Relaxed structures: Fe3Ga

In Fe3Ga, one Ga atom in 6 was replaced by Al or Cd. All runs used one cell of 24 atoms, in which the atoms and the lattice relaxed.

Al substituting for Ga in Fe3Ga (P63/mmc), 1 in 6, spin-polarized, relaxed in PBEsol (VASP):
{"group": "R32", "cell": {"a": 8.827, "c": 12.335}, "sites": [["Al", "3b", 0, 0, 0.5], ["Fe", "9d", 0, 0.827, 0], ["Fe", "9e", 0, 0.5067, 0.5], ["Fe", "18f", 0.0002, 0.5071, 0.8333], ["Fe", "18f", 0.0002, 0.8265, 0.6666], ["Ga", "6c", 0, 0, 0.1668], ["Ga", "9d", 0, 0.3338, 0]]}

Cd substituting for Ga in Fe3Ga (P63/mmc), 1 in 6, spin-polarized, relaxed in PBEsol (VASP):
{"group": "R32", "cell": {"a": 8.902, "c": 12.415}, "sites": [["Cd", "3b", 0, 0, 0.5], ["Fe", "9d", 0, 0.8293, 0], ["Fe", "9e", 0, 0.5041, 0.5], ["Fe", "18f", 0.002, 0.8228, 0.6696], ["Fe", "18f", 0.0061, 0.5118, 0.8325], ["Ga", "6c", 0, 0, 0.167], ["Ga", "9d", 0, 0.3353, 0]]}
